Relaxed structures: WSeTe

In WSeTe, one W atom in 8 (next to 6 Te) was replaced by V, Nb or Mo. All runs used one cell of 24 atoms, in which the atoms and the lattice relaxed.

WSeTe (P-6m2), relaxed in PBE+D3(BJ) (GPAW):
{"group": "P-6m2", "cell": {"a": 3.379, "c": 13.252}, "sites": [["Se", "2g", 0, 0, 0.3756], ["Te", "2h", "1/3", "2/3", 0.1411], ["W", "1a", 0, 0, 0], ["W", "1d", "1/3", "2/3", 0.5]]}

WSeTe (P-6m2), relaxed in optB86b-vdW (VASP):
{"group": "P-6m2", "cell": {"a": 3.41, "c": 13.624}, "sites": [["Se", "2g", 0, 0, 0.3792], ["Te", "2h", "1/3", "2/3", 0.1373], ["W", "1a", 0, 0, 0], ["W", "1d", "1/3", "2/3", 0.5]]}

Nb substituting for W (next to 6 Te) in WSeTe (P-6m2), 1 in 8, relaxed in PBE+D3(BJ) (GPAW):
{"group": "P-6m2", "cell": {"a": 6.776, "c": 13.311}, "sites": [["Nb", "1a", 0, 0, 0], ["Se", "2g", 0, 0, 0.3767], ["Se", "6n", 0.5002, 0.0004, 0.3762], ["Te", "2i", "2/3", "1/3", 0.1312], ["Te", "6n", 0.1673, 0.3345, 0.1453], ["W", "1f", "2/3", "1/3", 0.5], ["W", "3j", 0.0236, 0.5118, 0], ["W", "3k", 0.167, 0.334, 0.5]]}

Nb substituting for W (next to 6 Te) in WSeTe (P-6m2), 1 in 8, relaxed in optB86b-vdW (VASP):
{"group": "P-6m2", "cell": {"a": 6.843, "c": 13.695}, "sites": [["Nb", "1a", 0, 0, 0], ["Se", "2g", 0, 0, 0.3804], ["Se", "6n", 0.5002, 0.0003, 0.38], ["Te", "2i", "2/3", "1/3", 0.1259], ["Te", "6n", 0.1676, 0.3351, 0.142], ["W", "1f", "2/3", "1/3", 0.5], ["W", "3j", 0.0281, 0.5141, 0], ["W", "3k", 0.1669, 0.3338, 0.5]]}

Nb substituting for W (next to 6 Te) in WSeTe (P-6m2), 1 in 8, relaxed in r2SCAN+rVV10 (VASP):
{"group": "P-6m2", "cell": {"a": 6.861, "c": 13.793}, "sites": [["Nb", "1a", 0, 0, 0], ["Se", "2g", 0, 0, 0.3823], ["Se", "6n", 0.5001, 0.0003, 0.3821], ["Te", "2i", "2/3", "1/3", 0.1244], ["Te", "6n", 0.1675, 0.335, 0.1393], ["W", "1f", "2/3", "1/3", 0.5], ["W", "3j", 0.0264, 0.5132, 0], ["W", "3k", 0.1668, 0.3337, 0.5]]}

Mo substituting for W (next to 6 Te) in WSeTe (P-6m2), 1 in 8, relaxed in PBE+D3(BJ) (GPAW):
{"group": "P-6m2", "cell": {"a": 6.757, "c": 13.25}, "sites": [["Mo", "1a", 0, 0, 0], ["Se", "2g", 0, 0, 0.3756], ["Se", "6n", 0, 0.5, 0.3755], ["Te", "2i", "2/3", "1/3", 0.1408], ["Te", "6n", 0.1661, 0.3322, 0.1409], ["W", "1f", "2/3", "1/3", 0.5], ["W", "3j", 0.0008, 0.5004, 0], ["W", "3k", 0.1667, 0.3333, 0.5]]}

Mo substituting for W (next to 6 Te) in WSeTe (P-6m2), 1 in 8, relaxed in optB86b-vdW (VASP):
{"group": "P-6m2", "cell": {"a": 6.819, "c": 13.624}, "sites": [["Mo", "1a", 0, 0, 0], ["Se", "2g", 0, 0, 0.3792], ["Se", "6n", 0, 0.5, 0.3791], ["Te", "2i", "2/3", "1/3", 0.1369], ["Te", "6n", 0.1663, 0.3325, 0.1372], ["W", "1f", "2/3", "1/3", 0.5], ["W", "3j", 0.0008, 0.5004, 0], ["W", "3k", 0.1667, 0.3333, 0.5]]}

Mo substituting for W (next to 6 Te) in WSeTe (P-6m2), 1 in 8, relaxed in r2SCAN+rVV10 (VASP):
{"group": "P-6m2", "cell": {"a": 6.837, "c": 13.73}, "sites": [["Mo", "1a", 0, 0, 0], ["Se", "2g", 0, 0, 0.3813], ["Se", "6n", 0, 0.5, 0.3813], ["Te", "2i", "2/3", "1/3", 0.1344], ["Te", "6n", 0.1663, 0.3326, 0.1348], ["W", "1f", "2/3", "1/3", 0.5], ["W", "3j", 0.0011, 0.5005, 0], ["W", "3k", 0.1667, 0.3333, 0.5]]}
